Relaxed structures: CuZn

Hydrostatic pressure was applied to CuZn. The atoms and the lattice relaxed at each pressure.

CuZn (Pm-3m), relaxed in PBE+D3 (CP2K):
{"group": "Pm-3m", "cell": {"a": 2.918}, "sites": [["Cu", "1a", 0, 0, 0], ["Zn", "1b", 0.5, 0.5, 0.5]]}

CuZn (Pm-3m), at 4 GPa, relaxed in PBEsol (our DFT code):
{"group": "Pm-3m", "cell": {"a": 2.883}, "sites": [["Cu", "1a", 0, 0, 0], ["Zn", "1b", 0.5, 0.5, 0.5]]}

CuZn (Pm-3m), at 4 GPa, relaxed in RPBE (VASP):
{"group": "Pm-3m", "cell": {"a": 2.971}, "sites": [["Cu", "1a", 0, 0, 0], ["Zn", "1b", 0.5, 0.5, 0.5]]}

CuZn (Pm-3m), at 4 GPa, relaxed in r2SCAN (our DFT code):
{"group": "Pm-3m", "cell": {"a": 2.893}, "sites": [["Cu", "1a", 0, 0, 0], ["Zn", "1b", 0.5, 0.5, 0.5]]}

CuZn (Pm-3m), at 4 GPa, relaxed in PBE+D3 (CP2K):
{"group": "Pm-3m", "cell": {"a": 2.89}, "sites": [["Cu", "1a", 0, 0, 0], ["Zn", "1b", 0.5, 0.5, 0.5]]}

CuZn (Pm-3m), at 8 GPa, relaxed in PBEsol (our DFT code):
{"group": "Pm-3m", "cell": {"a": 2.86}, "sites": [["Cu", "1a", 0, 0, 0], ["Zn", "1b", 0.5, 0.5, 0.5]]}

CuZn (Pm-3m), at 8 GPa, relaxed in RPBE (VASP):
{"group": "Pm-3m", "cell": {"a": 2.94}, "sites": [["Cu", "1a", 0, 0, 0], ["Zn", "1b", 0.5, 0.5, 0.5]]}

CuZn (Pm-3m), at 8 GPa, relaxed in r2SCAN (our DFT code):
{"group": "Pm-3m", "cell": {"a": 2.869}, "sites": [["Cu", "1a", 0, 0, 0], ["Zn", "1b", 0.5, 0.5, 0.5]]}

CuZn (Pm-3m), at 8 GPa, relaxed in PBE+D3 (CP2K):
{"group": "Pm-3m", "cell": {"a": 2.867}, "sites": [["Cu", "1a", 0, 0, 0], ["Zn", "1b", 0.5, 0.5, 0.5]]}

CuZn (Pm-3m), at 12 GPa, relaxed in PBEsol (our DFT code):
{"group": "Pm-3m", "cell": {"a": 2.839}, "sites": [["Cu", "1a", 0, 0, 0], ["Zn", "1b", 0.5, 0.5, 0.5]]}

CuZn (Pm-3m), at 12 GPa, relaxed in RPBE (VASP):
{"group": "Pm-3m", "cell": {"a": 2.914}, "sites": [["Cu", "1a", 0, 0, 0], ["Zn", "1b", 0.5, 0.5, 0.5]]}

CuZn (Pm-3m), at 12 GPa, relaxed in r2SCAN (our DFT code):
{"group": "Pm-3m", "cell": {"a": 2.848}, "sites": [["Cu", "1a", 0, 0, 0], ["Zn", "1b", 0.5, 0.5, 0.5]]}

CuZn (Pm-3m), at 12 GPa, relaxed in PBE+D3 (CP2K):
{"group": "Pm-3m", "cell": {"a": 2.846}, "sites": [["Cu", "1a", 0, 0, 0], ["Zn", "1b", 0.5, 0.5, 0.5]]}
